Relaxed structures: NbW3

In NbW3, every W atom was replaced by Mo, Ta or Re. Each began in the structure of NbW3, and the atoms and the lattice relaxed within its symmetry.

NbW3 (Cmmm), relaxed in WC (SIESTA):
{"group": "Cmmm", "cell": {"a": 3.185, "b": 4.51, "c": 9.04}, "sites": [["Nb", "2c", 0, 0.5, 0.5], ["W", "2b", 0, 0.5, 0], ["W", "4k", 0, 0, 0.2447]]}

NbMo3 (Cmmm), relaxed in r2SCAN (VASP):
{"group": "Cmmm", "cell": {"a": 3.184, "b": 4.514, "c": 9.009}, "sites": [["Mo", "2b", 0, 0.5, 0], ["Mo", "4k", 0, 0, 0.2434], ["Nb", "2c", 0, 0.5, 0.5]]}

NbMo3 (Cmmm), relaxed in WC (SIESTA):
{"group": "Cmmm", "cell": {"a": 3.17, "b": 4.497, "c": 8.969}, "sites": [["Mo", "2b", 0, 0.5, 0], ["Mo", "4k", 0, 0, 0.2438], ["Nb", "2c", 0, 0.5, 0.5]]}

NbTa3 (Cmmm), relaxed in r2SCAN (VASP):
{"group": "Cmmm", "cell": {"a": 3.309, "b": 4.684, "c": 9.341}, "sites": [["Nb", "2c", 0, 0.5, 0.5], ["Ta", "2b", 0, 0.5, 0], ["Ta", "4k", 0, 0, 0.2497]]}

NbTa3 (Cmmm), relaxed in PBEsol (ABINIT):
{"group": "Cmmm", "cell": {"a": 3.282, "b": 4.646, "c": 9.263}, "sites": [["Nb", "2c", 0, 0.5, 0.5], ["Ta", "2b", 0, 0.5, 0], ["Ta", "4k", 0, 0, 0.2496]]}

NbTa3 (Cmmm), relaxed in WC (SIESTA):
{"group": "Cmmm", "cell": {"a": 3.287, "b": 4.651, "c": 9.289}, "sites": [["Nb", "2c", 0, 0.5, 0.5], ["Ta", "2b", 0, 0.5, 0], ["Ta", "4k", 0, 0, 0.2494]]}

NbRe3 (Cmmm), unstable to distortion according to a learned potential, relaxed in r2SCAN (VASP):
{"group": "Cmmm", "cell": {"a": 3.136, "b": 4.432, "c": 8.898}, "sites": [["Nb", "2c", 0, 0.5, 0.5], ["Re", "2b", 0, 0.5, 0], ["Re", "4k", 0, 0, 0.2443]]}

NbRe3 (Cmmm), unstable to distortion according to a learned potential, relaxed in WC (SIESTA):
{"group": "Cmmm", "cell": {"a": 3.134, "b": 4.433, "c": 8.869}, "sites": [["Nb", "2c", 0, 0.5, 0.5], ["Re", "2b", 0, 0.5, 0], ["Re", "4k", 0, 0, 0.2448]]}

NbTa3 (Cmmm), held on the lattice of NbW3, relaxed in r2SCAN (VASP):
{"group": "Cmmm", "cell": {"a": 3.193, "b": 4.523, "c": 9.072}, "sites": [["Nb", "2c", 0, 0.5, 0.5], ["Ta", "2b", 0, 0.5, 0], ["Ta", "4k", 0, 0, 0.2502]]}

NbTa3 (Cmmm), held on the lattice of NbW3, relaxed in PBEsol (ABINIT):
{"group": "Cmmm", "cell": {"a": 3.172, "b": 4.501, "c": 9.008}, "sites": [["Nb", "2c", 0, 0.5, 0.5], ["Ta", "2b", 0, 0.5, 0], ["Ta", "4k", 0, 0, 0.2501]]}

NbTa3 (Cmmm), held on the lattice of NbW3, relaxed in WC (SIESTA):
{"group": "Cmmm", "cell": {"a": 3.185, "b": 4.51, "c": 9.04}, "sites": [["Nb", "2c", 0, 0.5, 0.5], ["Ta", "2b", 0, 0.5, 0], ["Ta", "4k", 0, 0, 0.25]]}
